Lu6AlGaO12 (R-3)

This crystal was derived from Lu3AlO6 (R-3) by replacing 50% of the Al by Ga in an ordered pattern.

Method
Our DFT code relaxed the cell in PBEsol, with our DFT code's soft PAW datasets, plane waves to 420 eV, Gaussian smearing of 0.02 eV. That geometry also served for the hybrid HSE06@PBE (GPAW). A copy was also relaxed with the machine-learned potential SevenNet-l3i5.

Computing times, on virtual CPUs of a shared Intel Xeon (Granite Rapids) server
Method | k-points | One run
PBEsol (our DFT code) | 3×3×3 | 87 s on 1 CPU
r2SCAN (our DFT code) | 3×3×3 | 50 s on 1 CPU
HSE06@PBE (GPAW) | 2×2×2 | not given
SevenNet-l3i5 | n/a | 1.3 s on 1 CPU
One run is the wall time to compute the 20-atom cell from scratch, at fixed geometry with those k-points, plus any analysis of its bands, orbitals and charges, which differs between methods.

Structure
The crystal is trigonal (R-3). Its primitive cell in extended XYZ format, in Å:
20
Lattice="4.5457 2.6244 3.4814 -4.5457 2.6244 3.4814 0 -5.2489 3.4814" pbc="T T T"
O 3.866 -1.013 5.942
O 2.81 2.841 4.502
O 1.526 -0.218 4.054
O 1.055 -3.854 4.502
O 0.951 1.213 6.39
O 0.575 -1.43 6.39
O -0.575 1.43 4.054
O -0.951 -1.213 4.054
O -1.055 3.854 5.942
O -1.526 0.218 6.39
O -2.81 -2.841 5.942
O -3.866 1.013 4.502
Ga 0 0 0
Al 0 0 5.222
Lu 2.241 -0.321 7.336
Lu 1.399 1.78 3.109
Lu 0.842 -2.102 3.109
Lu -0.842 2.102 7.336
Lu -1.399 -1.78 7.336
Lu -2.241 0.321 3.109

Properties
Property | PBEsol | HSE06@PBE | SevenNet-l3i5
Band gap (eV) | 3.92 | 6.06 | n/a
Formation energy (eV/atom) | −3.334 | n/a | −3.378
Volume per atom (Å³) | 12.46 | n/a | 12.69
Bulk modulus (GPa) | 170 | n/a | 164

In PBEsol the gap is indirect; the valence edge is mainly O p; the conduction edge is mainly Lu s and O s.

Stability
At 0 K, PBEsol finds no imaginary vibration at the zone centre. Its PBEsol energy of mixing from Lu3AlO6 and Lu3GaO6 in the R-3 structure is −4 meV/atom.